Relaxed structures: CsCl

Hydrostatic pressure was applied to CsCl. The atoms and the lattice relaxed at each pressure.

CsCl (Fm-3m), at 1.5 GPa, relaxed in PBEsol (VASP):
{"group": "Fm-3m", "cell": {"a": 6.716}, "sites": [["Cl", "4b", 0, 0, 0.5], ["Cs", "4a", 0, 0, 0]]}

CsCl (Fm-3m), at 1.5 GPa, relaxed in LDA (ABINIT):
{"group": "Fm-3m", "cell": {"a": 6.589}, "sites": [["Cl", "4b", 0, 0, 0.5], ["Cs", "4a", 0, 0, 0]]}

CsCl (Fm-3m), at 3 GPa, relaxed in PBEsol (VASP):
{"group": "Fm-3m", "cell": {"a": 6.586}, "sites": [["Cl", "4b", 0, 0, 0.5], ["Cs", "4a", 0, 0, 0]]}

CsCl (Fm-3m), at 3 GPa, relaxed in LDA (ABINIT):
{"group": "Fm-3m", "cell": {"a": 6.482}, "sites": [["Cl", "4b", 0, 0, 0.5], ["Cs", "4a", 0, 0, 0]]}

CsCl (Fm-3m), at 6 GPa, relaxed in PBEsol (VASP):
{"group": "Fm-3m", "cell": {"a": 6.405}, "sites": [["Cl", "4b", 0, 0, 0.5], ["Cs", "4a", 0, 0, 0]]}

CsCl (Fm-3m), at 6 GPa, relaxed in LDA (ABINIT):
{"group": "Fm-3m", "cell": {"a": 6.324}, "sites": [["Cl", "4b", 0, 0, 0.5], ["Cs", "4a", 0, 0, 0]]}
